Relaxed structures: NaMoO2

Biaxial strain was applied to NaMoO2 in the (11-20) plane. Positive strain is tensile. Indices refer to the conventional cell of the ordered crystal (R-3m). The atoms and the rest of the lattice relaxed, so that the only stress is the imposed one.

NaMoO2 (R-3m), relaxed in PBEsol (Quantum ESPRESSO):
{"group": "R-3m", "cell": {"a": 2.822, "c": 17.709}, "sites": [["Mo", "3a", 0, 0, 0], ["Na", "3b", 0, 0, 0.5], ["O", "6c", 0, 0, 0.2569]]}

NaMoO2 (R-3m), -0.75% biaxial strain in the (11-20) plane, relaxed in PBEsol (Quantum ESPRESSO):
{"group": "C2/m", "cell": {"a": 4.852, "b": 2.835, "c": 6.078, "beta": 105.43}, "sites": [["Mo", "2a", 0, 0, 0], ["Na", "2d", 0, 0.5, 0.5], ["O", "4i", 0.2424, 0.5, 0.2305]]}

NaMoO2 (R-3m), +0.75% biaxial strain in the (11-20) plane, relaxed in PBEsol (Quantum ESPRESSO):
{"group": "C2/m", "cell": {"a": 4.925, "b": 2.81, "c": 6.17, "beta": 105.43}, "sites": [["Mo", "2a", 0, 0, 0], ["Na", "2d", 0, 0.5, 0.5], ["O", "4i", 0.2438, 0.5, 0.228]]}

NaMoO2 (R-3m), +1.5% biaxial strain in the (11-20) plane, relaxed in PBEsol (Quantum ESPRESSO):
{"group": "C2/m", "cell": {"a": 4.962, "b": 2.8, "c": 6.216, "beta": 105.43}, "sites": [["Mo", "2a", 0, 0, 0], ["Na", "2d", 0, 0.5, 0.5], ["O", "4i", 0.2443, 0.5, 0.2267]]}

NaMoO2 (R-3m), +1.5% biaxial strain in the (11-20) plane, other dimensions held, relaxed in PBEsol (Quantum ESPRESSO):
{"group": "C2/m", "cell": {"a": 4.962, "b": 2.823, "c": 6.216, "beta": 105.43}, "sites": [["Mo", "2a", 0, 0, 0], ["Na", "2d", 0, 0.5, 0.5], ["O", "4i", 0.2434, 0.5, 0.2262]]}
